Trigonal LiAgPbF6 from first principles

This crystal was derived from CsNaPbF6 (P312) by replacing Na by Ag, then replacing Cs by Li.

How was it computed?
We optimised the atoms and lattice with plane-wave r2SCAN, keeping the symmetry. We then ran the hybrid DD-r2SCANH+SOC on the result. For comparison we relaxed it with the hybrid HSE06 and PBEsol.

Computing times, on virtual CPUs of a shared Intel Xeon server
Method | k-points | One run
r2SCAN | 5×5×4 | 86 s on 1 CPU
PBEsol | 5×5×4 | 89 s on 1 CPU
r2SCAN+SOC | 5×5×4 | 2.2 min on 1 CPU
HSE06 | 4×4×4 | 2.4 min on 1 CPU
DD-r2SCANH+SOC | 3×3×2 | 6.2 min on 2 CPUs
One run is the wall time to compute the 9-atom cell from scratch, at fixed geometry with those k-points, plus any analysis of its bands, orbitals and charges, which differs between methods. One run of DD-r2SCANH+SOC leaves out the run for its permittivity. Semilocal runs correct the energies, forces and stresses of HSE06 for a coarse k-mesh, and a single run's time leaves them out.

The cell's proportions changed by 23% as it relaxed. DD-r2SCANH is a dielectric-dependent global hybrid on r2SCAN, whose share of exact exchange is 1/ε∞. By the cell's electronic permittivity in r2SCAN, 1/ε∞ is 37.5%. The HSE06 k-mesh is coarse, which can put its gap about 0.05 eV off.

What does the calculation predict?
Property | r2SCAN | HSE06 | PBEsol | DD-r2SCANH+SOC
Band gap (eV) | 0.84 | 2.64 | 0.34 | 4.53
Formation energy (eV/atom) | −2.092 | −1.976 | −1.875 | n/a
Volume per atom (Å³) | 14.13 | 14.79 | 14.28 | n/a
Bulk modulus (GPa) | n/a | n/a | 33 | n/a
Harmonic-mean electron mass (m_e) | 0.765 | 0.763 | 0.736 | n/a
Shear modulus (GPa) | n/a | n/a | 5 | n/a
Debye temperature from elasticity (K) | n/a | n/a | 132 | n/a
Highest TO phonon at Γ (cm⁻¹) | 473 | 500 | 446 | n/a

In r2SCAN the gap is indirect; the valence edge is mainly Ag d and F p; the conduction edge is mainly F p and Pb s.

What is known of its stability?
At 0 K, r2SCAN finds it unstable, with imaginary vibration at the zone centre (down to 39i cm⁻¹).

Where are the atoms?
The crystal is trigonal, P312 (No. 149), with a = 5.652 Å, c = 4.597 Å. Its sites are F 6l (0.3433, 0.2983, 0.247); Ag 1d (1/3, 2/3, 1/2); Li 1a (0, 0, 0); Pb 1f (2/3, 1/3, 1/2). Li has 6 F at 2.15 Å; Ag has 6 F at 2.41 Å; Pb has 6 F at 2.09 Å.